Relaxed structures: BSb

In BSb, every B atom was replaced by Ga or In. Each began in the structure of BSb, and the atoms and the lattice relaxed within its symmetry.

BSb (P42/mnm), relaxed in r2SCAN (VASP):
{"group": "P4_2/mnm", "cell": {"a": 6.426, "c": 3.71}, "sites": [["B", "4f", 0.1773, 0.1773, 0], ["Sb", "4g", 0.1814, 0.8186, 0]]}

BSb (P42/mnm), relaxed in PBEsol (Quantum ESPRESSO):
{"group": "P4_2/mnm", "cell": {"a": 6.385, "c": 3.687}, "sites": [["B", "4f", 0.1772, 0.1772, 0], ["Sb", "4g", 0.1817, 0.8183, 0]]}

BSb (P42/mnm), relaxed in AM05 (VASP):
{"group": "P4_2/mnm", "cell": {"a": 6.398, "c": 3.695}, "sites": [["B", "4f", 0.1773, 0.1773, 0], ["Sb", "4g", 0.1813, 0.8187, 0]]}

BSb (P42/mnm), relaxed in SOGGA (VASP):
{"group": "P4_2/mnm", "cell": {"a": 6.375, "c": 3.685}, "sites": [["B", "4f", 0.1773, 0.1773, 0], ["Sb", "4g", 0.1815, 0.8185, 0]]}

GaSb (P42/mnm), relaxed in r2SCAN (VASP):
{"group": "P4_2/mnm", "cell": {"a": 7.499, "c": 4.344}, "sites": [["Ga", "4f", 0.1755, 0.1755, 0], ["Sb", "4g", 0.1823, 0.8177, 0]]}

GaSb (P42/mnm), relaxed in PBEsol (Quantum ESPRESSO):
{"group": "P4_2/mnm", "cell": {"a": 7.459, "c": 4.325}, "sites": [["Ga", "4f", 0.1754, 0.1754, 0], ["Sb", "4g", 0.1824, 0.8176, 0]]}

GaSb (P42/mnm), relaxed in AM05 (VASP):
{"group": "P4_2/mnm", "cell": {"a": 7.494, "c": 4.342}, "sites": [["Ga", "4f", 0.1755, 0.1755, 0], ["Sb", "4g", 0.1819, 0.8181, 0]]}

GaSb (P42/mnm), relaxed in SOGGA (VASP):
{"group": "P4_2/mnm", "cell": {"a": 7.442, "c": 4.314}, "sites": [["Ga", "4f", 0.1754, 0.1754, 0], ["Sb", "4g", 0.1823, 0.8177, 0]]}

InSb (P42/mnm), relaxed in r2SCAN (VASP):
{"group": "P4_2/mnm", "cell": {"a": 8.005, "c": 4.645}, "sites": [["In", "4f", 0.1762, 0.1762, 0], ["Sb", "4g", 0.1818, 0.8182, 0]]}

InSb (P42/mnm), relaxed in AM05 (VASP):
{"group": "P4_2/mnm", "cell": {"a": 7.996, "c": 4.636}, "sites": [["In", "4f", 0.1768, 0.1768, 0], ["Sb", "4g", 0.1808, 0.8192, 0]]}

InSb (P42/mnm), relaxed in SOGGA (VASP):
{"group": "P4_2/mnm", "cell": {"a": 7.936, "c": 4.609}, "sites": [["In", "4f", 0.1769, 0.1769, 0], ["Sb", "4g", 0.1811, 0.8189, 0]]}
